Relaxed structures: Sr4PtAg

In Sr4PtAg, one Ag atom in 4 was replaced by Cd or Hg. All runs used one cell of 24 atoms, in which the atoms and the lattice relaxed.

Cd substituting for Ag in Sr4PtAg (P4/mmm), 1 in 4, relaxed in r2SCAN:
{"group": "I4/mmm", "cell": {"a": 10.708, "c": 15.346}, "sites": [["Ag", "2a", 0, 0, 0], ["Ag", "4c", 0, 0.5, 0], ["Cd", "2b", 0, 0, 0.5], ["Pt", "8f", 0.25, 0.25, 0.25], ["Sr", "16n", 0, 0.2489, 0.1303], ["Sr", "16n", 0, 0.2526, 0.3665]]}

Cd substituting for Ag in Sr4PtAg (P4/mmm), 1 in 4, relaxed in PBEsol:
{"group": "I4/mmm", "cell": {"a": 10.571, "c": 15.136}, "sites": [["Ag", "2a", 0, 0, 0], ["Ag", "4c", 0, 0.5, 0], ["Cd", "2b", 0, 0, 0.5], ["Pt", "8f", 0.25, 0.25, 0.25], ["Sr", "16n", 0, 0.2488, 0.1301], ["Sr", "16n", 0, 0.253, 0.3665]]}

Hg substituting for Ag in Sr4PtAg (P4/mmm), 1 in 4, relaxed in r2SCAN:
{"group": "I4/mmm", "cell": {"a": 10.69, "c": 15.284}, "sites": [["Ag", "2a", 0, 0, 0], ["Ag", "4c", 0, 0.5, 0], ["Hg", "2b", 0, 0, 0.5], ["Pt", "8f", 0.25, 0.25, 0.25], ["Sr", "16n", 0, 0.2496, 0.1308], ["Sr", "16n", 0, 0.2503, 0.3681]]}

Hg substituting for Ag in Sr4PtAg (P4/mmm), 1 in 4, relaxed in PBEsol:
{"group": "I4/mmm", "cell": {"a": 10.557, "c": 15.086}, "sites": [["Ag", "2a", 0, 0, 0], ["Ag", "4c", 0, 0.5, 0], ["Hg", "2b", 0, 0, 0.5], ["Pt", "8f", 0.25, 0.25, 0.25], ["Sr", "16n", 0, 0.2495, 0.1306], ["Sr", "16n", 0, 0.251, 0.3679]]}
